Computed properties of SnSi6C (Cm)

The starting structure is that of Si (Fd-3m), with 1/8 of the Si replaced by Sn and 1/8 of the Si replaced by C in one ordered arrangement.

How was it computed?
The geometry is from PBEsol (VASP, 520 eV cutoff) under symmetry constraints. Values from the machine-learned potential PET-OMat-S follow a separate relaxation.

Computing times, on virtual CPUs of a shared server
Method | k-points | One run
PBEsol (VASP) | 10×6×5 | 3.4 min on 2 CPUs
r2SCAN+rVV10 (VASP) | 10×6×5 | 9.5 min on 2 CPUs
HSE06 (VASP) | 6×3×3 | 4.3 min on 8 CPUs
PET-OMat-S | n/a | under 1 s on 1 CPU
One run is the wall time to compute the 8-atom cell from scratch, at fixed geometry with those k-points, plus any analysis of its bands, orbitals and charges, which differs between methods.

The formation energy's elemental references include diamond-cubic C.

What does the calculation predict?
Method | Formation energy (eV/atom) | Volume per atom (Å³) | Bulk modulus (GPa)
PBEsol | 0.196 | 18.34 | n/a
PET-OMat-S | 0.207 | 18.77 | 90

It has no band gap in PBEsol.

What is known of its stability?
At 0 K, PET-OMat-S finds no imaginary vibration in a supercell of 64 atoms. In PBEsol it is unstable against its elements.

Where are the atoms?
data_SnSi6C
_symmetry_space_group_name_H-M 'Cm'
_symmetry_Int_Tables_number 8
_cell_length_a 12.264
_cell_length_b 3.681
_cell_length_c 6.594
_cell_angle_alpha 90
_cell_angle_beta 99.7
_cell_angle_gamma 90
loop_
_atom_site_label
_atom_site_fract_x
_atom_site_fract_y
_atom_site_fract_z
C1 0.936 0 0.3118
Si1 0.1929 0 0.0899
Si2 0.0938 0 0.3663
Si3 0.6801 0 0.5406
Si4 0.6511 0 0.8799
Si5 0.8719 0 0.5554
Si6 0.3857 0 0.1871
Sn1 0.4385 0 0.8191